Relaxed structures: ScSb

In ScSb, every Sb atom was replaced by N, P, As or Bi. Each began in the structure of ScSb, and the atoms and the lattice relaxed within its symmetry.

ScSb (Fm-3m), relaxed in revPBE (GPAW):
{"group": "Fm-3m", "cell": {"a": 5.922}, "sites": [["Sb", "4b", 0, 0, 0.5], ["Sc", "4a", 0, 0, 0]]}

ScSb (Fm-3m), relaxed in PBEsol (SIESTA):
{"group": "Fm-3m", "cell": {"a": 5.815}, "sites": [["Sb", "4b", 0, 0, 0.5], ["Sc", "4a", 0, 0, 0]]}

ScBi (Fm-3m), relaxed in revPBE (GPAW):
{"group": "Fm-3m", "cell": {"a": 6.071}, "sites": [["Bi", "4b", 0, 0, 0.5], ["Sc", "4a", 0, 0, 0]]}

ScBi (Fm-3m), held on the lattice of ScSb, relaxed in PBE (VASP):
{"group": "Fm-3m", "cell": {"a": 5.891}, "sites": [["Bi", "4b", 0, 0, 0.5], ["Sc", "4a", 0, 0, 0]]}
